Relaxed structures: Mo3ReS4Te4

Hydrostatic pressure was applied to Mo3ReS4Te4. The atoms and the lattice relaxed at each pressure.

Mo3ReS4Te4 (Pm), at 0.5 GPa, relaxed in r2SCAN+D3(BJ) (VASP):
{"group": "Pm", "cell": {"a": 5.943, "b": 3.282, "c": 12.981, "beta": 93.09}, "sites": [["Mo", "1a", 0.1757, 0, 0.9982], ["Mo", "1a", 0.7239, 0, 0.4903], ["Mo", "1b", 0.7719, 0.5, 0.9884], ["Re", "1b", 0.331, 0.5, 0.5002], ["S", "1a", 0.0956, 0, 0.4094], ["S", "1a", 0.5596, 0, 0.0865], ["S", "1a", 0.8771, 0, 0.866], ["S", "1b", 0.3742, 0.5, 0.8944], ["Te", "1a", 0.4724, 0, 0.653], ["Te", "1b", 0.0635, 0.5, 0.1551], ["Te", "1b", 0.5812, 0.5, 0.335], ["Te", "1b", 0.9739, 0.5, 0.6233]]}

Mo3ReS4Te4 (Pm), at 0.5 GPa, relaxed in rev-vdW-DF2 (VASP):
{"group": "Pm", "cell": {"a": 5.957, "b": 3.283, "c": 12.898, "beta": 93.2}, "sites": [["Mo", "1a", 0.1768, 0, 0.9989], ["Mo", "1a", 0.7231, 0, 0.4895], ["Mo", "1b", 0.7713, 0.5, 0.9883], ["Re", "1b", 0.3312, 0.5, 0.4997], ["S", "1a", 0.0936, 0, 0.4079], ["S", "1a", 0.5594, 0, 0.0878], ["S", "1a", 0.8788, 0, 0.8644], ["S", "1b", 0.3759, 0.5, 0.894], ["Te", "1a", 0.4736, 0, 0.6556], ["Te", "1b", 0.063, 0.5, 0.158], ["Te", "1b", 0.5796, 0.5, 0.3313], ["Te", "1b", 0.9738, 0.5, 0.6245]]}

Mo3ReS4Te4 (Pm), at 1 GPa, relaxed in r2SCAN+D3(BJ) (VASP):
{"group": "Pm", "cell": {"a": 5.936, "b": 3.277, "c": 12.885, "beta": 93.17}, "sites": [["Mo", "1a", 0.1756, 0, 0.9984], ["Mo", "1a", 0.7242, 0, 0.4901], ["Mo", "1b", 0.7715, 0.5, 0.9884], ["Re", "1b", 0.3313, 0.5, 0.5001], ["S", "1a", 0.0954, 0, 0.4087], ["S", "1a", 0.5595, 0, 0.0872], ["S", "1a", 0.8769, 0, 0.8651], ["S", "1b", 0.3739, 0.5, 0.8938], ["Te", "1a", 0.4731, 0, 0.6541], ["Te", "1b", 0.0634, 0.5, 0.1564], ["Te", "1b", 0.5808, 0.5, 0.3336], ["Te", "1b", 0.9746, 0.5, 0.6241]]}

Mo3ReS4Te4 (Pm), at 1 GPa, relaxed in rev-vdW-DF2 (VASP):
{"group": "Pm", "cell": {"a": 5.95, "b": 3.278, "c": 12.805, "beta": 93.28}, "sites": [["Mo", "1a", 0.1768, 0, 0.999], ["Mo", "1a", 0.7234, 0, 0.4894], ["Mo", "1b", 0.7709, 0.5, 0.9882], ["Re", "1b", 0.3313, 0.5, 0.4996], ["S", "1a", 0.0934, 0, 0.4073], ["S", "1a", 0.5594, 0, 0.0884], ["S", "1a", 0.8787, 0, 0.8635], ["S", "1b", 0.3756, 0.5, 0.8933], ["Te", "1a", 0.4742, 0, 0.6567], ["Te", "1b", 0.0629, 0.5, 0.1591], ["Te", "1b", 0.5792, 0.5, 0.3301], ["Te", "1b", 0.9743, 0.5, 0.6254]]}

Mo3ReS4Te4 (Pm), at 2 GPa, relaxed in r2SCAN+D3(BJ) (VASP):
{"group": "Pm", "cell": {"a": 5.922, "b": 3.268, "c": 12.724, "beta": 93.3}, "sites": [["Mo", "1a", 0.1756, 0, 0.9986], ["Mo", "1a", 0.7245, 0, 0.4899], ["Mo", "1b", 0.7708, 0.5, 0.9882], ["Re", "1b", 0.3316, 0.5, 0.5], ["S", "1a", 0.0949, 0, 0.4076], ["S", "1a", 0.5595, 0, 0.0884], ["S", "1a", 0.8767, 0, 0.8636], ["S", "1b", 0.3734, 0.5, 0.8926], ["Te", "1a", 0.4742, 0, 0.656], ["Te", "1b", 0.0632, 0.5, 0.1584], ["Te", "1b", 0.5801, 0.5, 0.3313], ["Te", "1b", 0.9756, 0.5, 0.6256]]}

Mo3ReS4Te4 (Pm), at 2 GPa, relaxed in rev-vdW-DF2 (VASP):
{"group": "Pm", "cell": {"a": 5.936, "b": 3.269, "c": 12.652, "beta": 93.41}, "sites": [["Mo", "1a", 0.1767, 0, 0.999], ["Mo", "1a", 0.7237, 0, 0.4893], ["Mo", "1b", 0.7703, 0.5, 0.9879], ["Re", "1b", 0.3317, 0.5, 0.4996], ["S", "1a", 0.0929, 0, 0.4062], ["S", "1a", 0.5594, 0, 0.0895], ["S", "1a", 0.8785, 0, 0.8619], ["S", "1b", 0.375, 0.5, 0.892], ["Te", "1a", 0.4751, 0, 0.6587], ["Te", "1b", 0.0627, 0.5, 0.161], ["Te", "1b", 0.5787, 0.5, 0.3281], ["Te", "1b", 0.9753, 0.5, 0.6269]]}
